Computed properties of Y3TiO6 (Cm)

This crystal was modelled from La3LuO6 (Cm; itself made from La2O3 by substitution) by replacing La by Y, then replacing Lu by Ti.

Structure relaxed by PBE in the program VASP. Relaxed separately: the machine-learned potential MACE-MPA-0.

Computing times, on virtual CPUs of a shared server
Method | k-points | One run
PBE (VASP) | 9×6×9 | 4.4 min on 16 CPUs
MACE-MPA-0 | n/a | under 1 s on 1 CPU
One run is the wall time to compute the 10-atom cell from scratch, at fixed geometry with those k-points, plus any analysis of its bands, orbitals and charges, which differs between methods.

An atom moved by 1.0 Å as the cell relaxed, so its bonds may not be those that it was built with. The cell's proportions changed by 39% as it relaxed. A machine-learned potential finds that this structure, once disturbed, distorts and gains at least 5 meV per atom. The density of states is a broadened average over interpolated bands, and can be 20% or more from the value at the Fermi level itself. PBE often misses the gap of magnetic compounds like this one. The spins were started parallel, and another order may lie lower.

The crystal is monoclinic (Cm). Its primitive cell in POSCAR format:
Y3TiO6
1.0
0 3.6009 0
-2.1244 0 5.8248
6.3154 -1.8005 1.0533
O Y Ti
6 3 1
Direct
0.6434 0.1115 0.2867
0.3228 0.9907 0.6456
0.9697 0.8483 0.9394
0.1725 0.5542 0.3451
0.814 0.4534 0.628
0.4936 0.3864 0.9872
0.9045 0.1708 0.8089
0.1448 0.9025 0.2895
0.3818 0.6616 0.7635
0.6531 0.4208 0.3061

Property | Method and value
Formation energy (eV/atom) | PBE gives −3.341, MACE-MPA-0 gives −3.472
Spin moment per atom (μB) | PBE gives 0.09
Volume per atom (Å³) | PBE gives 14.05, MACE-MPA-0 gives 14.26
Bulk modulus (GPa) | MACE-MPA-0 gives 127
Density of states at E_F (states/eV per atom) | PBE gives 0.26

It has no band gap in PBE, and the states at the Fermi level are mainly Ti d.

At 0 K, MACE-MPA-0 finds no imaginary vibration in a supercell of 80 atoms.